Trigonal KInS2 from first principles

KInS2 was built from TlInS2 (R3m) by replacing Tl by K.

VASP relaxed the cell in r2SCAN, with PBE PAW potentials (S, K_sv, In_d), a 450 eV cutoff, Gaussian smearing of 0.02 eV. That geometry also served for the hybrid HSE06 (VASP). A copy was also relaxed with PBEsol (VASP).

Computing times, on virtual CPUs of a shared Intel Xeon server
Method | k-points | One run
r2SCAN (VASP) | 9×9×9 | 1.9 min on 1 CPU
PBEsol (VASP) | 9×9×9 | 55 s on 1 CPU
MGGAC (VASP) | 9×9×9 | 1.7 min on 1 CPU
SCAN (VASP) | 9×9×9 | 3 min on 1 CPU
TPSSh (VASP) | 5×5×5 | 72 s on 16 CPUs
HSE06 (VASP) | 5×5×5 | 1.7 min on 16 CPUs
HSE06+BSE (VASP) | 9×9×9 | 80 min on 16 CPUs
One run is the wall time to compute the 4-atom cell from scratch, at fixed geometry with those k-points, plus any analysis of its bands, orbitals and charges, which differs between methods. The time of a method with +BSE in its name includes its semilocal bands and screening, but not the run whose gap it borrows.

The formation energy's elemental references include the S8 molecule. The thermal expansion is from quasi-harmonic theory to first order, for the perfect crystal. Against 74 measured crystals, r2SCAN's mean coefficient was typically 10% off, and one time in ten 30% or more. PBEsol's was no worse, at 9% and 21%. The phonons were computed in supercells, with k-meshes of their own. The learned potential's expansion is only a rough guide: typically 10% off PBEsol's, and at times a third or more.

data_KInS2
_symmetry_space_group_name_H-M 'R3m'
_symmetry_Int_Tables_number 160
_cell_length_a 3.881
_cell_length_b 3.881
_cell_length_c 22.138
_cell_angle_alpha 90
_cell_angle_beta 90
_cell_angle_gamma 120
loop_
_atom_site_label
_atom_site_fract_x
_atom_site_fract_y
_atom_site_fract_z
S1 0 0 0.5674
S2 0 0 0.7707
In1 0 0 0.1693
K1 0 0 0.0014

Method | Band gap (eV) | Formation energy (eV/atom) | Volume per atom (Å³) | Mean linear thermal expansion coefficient at 300 K (10⁻⁶/K)
r2SCAN | 2.56 | −1.122 | 24.07 | 15.8
HSE06 | 2.99 | n/a | n/a | n/a
PBEsol | 2.01 | −0.931 | 23.57 | 16.7

In r2SCAN the gap is indirect; the valence edge is mainly S p; the conduction edge is mainly In s and S s. Excitons were added by the Bethe-Salpeter equation (HSE06+BSE, in VASP), on r2SCAN bands moved rigidly to the gap of HSE06. In tests, such excitons' binding energies lay 10 to 90% above those of published calculations. The ions are held still. In a polar crystal their screening weakens the real binding, at times severalfold if it is well under 1 eV. The equation's k-mesh and limited bands can put its refractive index 5% off, or 10% near the absorption edge. HSE06's gap is often 1 to 3 eV too narrow in a wide-gap crystal, and about 1 eV in a thin film, which puts the excitons too low by as much, and an index up to 15% too high. In HSE06+BSE, the lowest direct exciton's binding energy is 0.34 eV and the mean refractive index at 589 nm is 2.58. The binding energy counts from the smallest direct gap, and that exciton is dark or weak.

At 0 K, r2SCAN finds no imaginary vibration at the zone centre.